Relaxed structures: BaNiAuP

Films of BaNiAuP with (101) faces were cut to different thicknesses. Each has the bulk's composition, and bare surfaces. Indices refer to the conventional cell of the ordered crystal (P4/nmm). The in-plane lattice was held at the bulk's, and all atoms relaxed.

The (101) surface of BaNiAuP (P4/nmm), 3.7 Å film, relaxed in r2SCAN:
8
Lattice="11.9825 0 0 0 3.914 0 0 0 15.5671" pbc="T T F"
P 10.921 0 6.302
Ni 11.31 1.957 7.082
Au 5.837 0 7.204
Ba 8.234 1.957 7.234
Ba 1.841 0 8.334
Au 4.238 1.957 8.363
Ni 10.748 0 8.485
P 11.136 1.957 9.265

The (101) surface of BaNiAuP (P4/nmm), 3.7 Å film, relaxed in PBEsol:
8
Lattice="11.854 0 0 0 3.8614 0 0 0 15.5671" pbc="T T F"
P 10.759 0 6.296
Ni 11.193 1.931 7.08
Au 5.784 0 7.233
Ba 8.154 1.931 7.325
Ba 1.814 0 8.242
Au 4.183 1.931 8.334
Ni 10.629 0 8.487
P 11.063 1.931 9.271

The (101) surface of BaNiAuP (P4/nmm), 7.3 Å film, relaxed in r2SCAN:
16
Lattice="11.9825 0 0 0 3.914 0 0 0 19.2179" pbc="T T F"
P 10.891 0 6.551
Au 5.587 0 7.018
Ni 11.447 1.957 7.225
Ba 8.282 1.957 7.288
Ba 2.103 0 7.732
Au 4.739 1.957 8.703
Ni 10.883 0 8.802
P 11.928 1.957 9.338
P 8.858 0 9.88
Ni 9.903 1.957 10.415
Au 4.065 0 10.514
Ba 6.701 1.957 11.485
Ba 0.522 0 11.93
Ni 9.339 0 11.993
Au 3.216 1.957 12.2
P 9.895 1.957 12.667

The (101) surface of BaNiAuP (P4/nmm), 7.3 Å film, relaxed in PBEsol:
16
Lattice="11.854 0 0 0 3.8614 0 0 0 19.2179" pbc="T T F"
P 10.755 0 6.555
Au 5.527 0 7.057
Ni 11.351 1.931 7.237
Ba 8.216 1.931 7.337
Ba 2.082 0 7.762
Au 4.705 1.931 8.717
Ni 10.755 0 8.805
P 11.818 1.931 9.349
P 8.746 0 9.869
Ni 9.808 1.931 10.413
Au 4.005 0 10.501
Ba 6.627 1.931 11.456
Ba 0.494 0 11.881
Ni 9.212 0 11.981
Au 3.183 1.931 12.161
P 9.808 1.931 12.663

The (101) surface of BaNiAuP (P4/nmm), 11.0 Å film, relaxed in r2SCAN:
24
Lattice="11.9825 0 0 0 3.914 0 0 0 22.8687" pbc="T T F"
P 10.894 0 6.457
Ni 11.506 1.957 7.111
Ba 2.069 0 7.346
Ba 8.473 1.957 7.429
Au 6.114 0 8.403
Au 4.214 1.957 8.539
Ni 10.989 0 8.734
P 11.967 1.957 9.237
P 9.194 0 10.078
Au 3.902 0 10.483
Ni 10.153 1.957 10.572
Ba 6.711 1.957 11.15
Ba 0.821 0 11.719
Ni 9.362 0 12.296
Au 3.63 1.957 12.385
P 10.32 1.957 12.791
P 7.548 0 13.632
Ni 8.526 1.957 14.135
Au 3.318 0 14.33
Au 1.419 1.957 14.466
Ba 11.041 0 15.44
Ba 5.463 1.957 15.523
Ni 8.009 0 15.757
P 8.621 1.957 16.412

The (101) surface of BaNiAuP (P4/nmm), 11.0 Å film, relaxed in PBEsol:
24
Lattice="11.854 0 0 0 3.8614 0 0 0 22.8687" pbc="T T F"
P 10.875 0 6.441
Ni 11.486 1.931 7.113
Ba 8.496 1.931 7.397
Ba 2.121 0 7.6
Au 4.49 1.931 8.624
Au 6.41 0 8.745
Ni 10.813 0 8.727
P 11.824 1.931 9.241
P 8.972 0 10.036
Au 3.908 0 10.493
Ni 10.004 1.931 10.582
Ba 6.65 1.931 11.307
Ba 0.801 0 11.562
Ni 9.301 0 12.287
Au 3.543 1.931 12.376
P 10.334 1.931 12.833
P 7.482 0 13.627
Au 1.041 1.931 14.123
Ni 8.492 1.931 14.142
Au 2.961 0 14.245
Ba 5.331 1.931 15.269
Ba 10.81 0 15.472
Ni 7.82 0 15.756
P 8.43 1.931 16.428
